Relaxed structures: Cu2BiSb

The amount of Cd in strained Cu2BiSb was varied, by putting it in place of one Bi atom in cells of 32 and 16 atoms. In each cell the atoms and the lattice normal to the strained plane relaxed.

Cu2BiSb (P-6m2), under -2% of biaxial strain in the (0001) plane, relaxed in PBE (GPAW):
{"group": "P-6m2", "cell": {"a": 4.224, "c": 5.316}, "sites": [["Bi", "1b", 0, 0, 0.5], ["Cu", "2h", "1/3", "2/3", 0.2394], ["Sb", "1e", "2/3", "1/3", 0]]}

Cd substituting for Bi in Cu2BiSb (P-6m2), under -2% of biaxial strain in the (0001) plane, 12.5% Cd, relaxed in PBE (GPAW):
{"group": "P-6m2", "cell": {"a": 8.447, "c": 10.53}, "sites": [["Bi", "1b", 0, 0, 0.5], ["Bi", "3j", 0.0011, 0.5006, 0], ["Bi", "3k", 0.5001, 0.0001, 0.5], ["Cd", "1a", 0, 0, 0], ["Cu", "2i", "2/3", "1/3", 0.1291], ["Cu", "2i", "2/3", "1/3", 0.3689], ["Cu", "6n", 0.1643, 0.3286, 0.1279], ["Cu", "6n", 0.167, 0.334, 0.3691], ["Sb", "2h", "1/3", "2/3", 0.2507], ["Sb", "6n", 0.3313, 0.1657, 0.2469]]}

Cd substituting for Bi in Cu2BiSb (P-6m2), under -2% of biaxial strain in the (0001) plane, 25% Cd, relaxed in PBE (GPAW):
{"group": "Fmm2", "cell": {"a": 8.447, "b": 10.433, "c": 14.631}, "sites": [["Bi", "4a", 0, 0, 0.7494], ["Bi", "8d", 0.2496, 0, 0.999], ["Cd", "4a", 0, 0, 0.2496], ["Cu", "8c", 0, 0.1289, 0.0858], ["Cu", "8c", 0, 0.1297, 0.5831], ["Cu", "16e", 0.2468, 0.1285, 0.3322], ["Sb", "8b", 0.25, 0.25, 0.1684], ["Sb", "8c", 0, 0.2457, 0.4164]]}
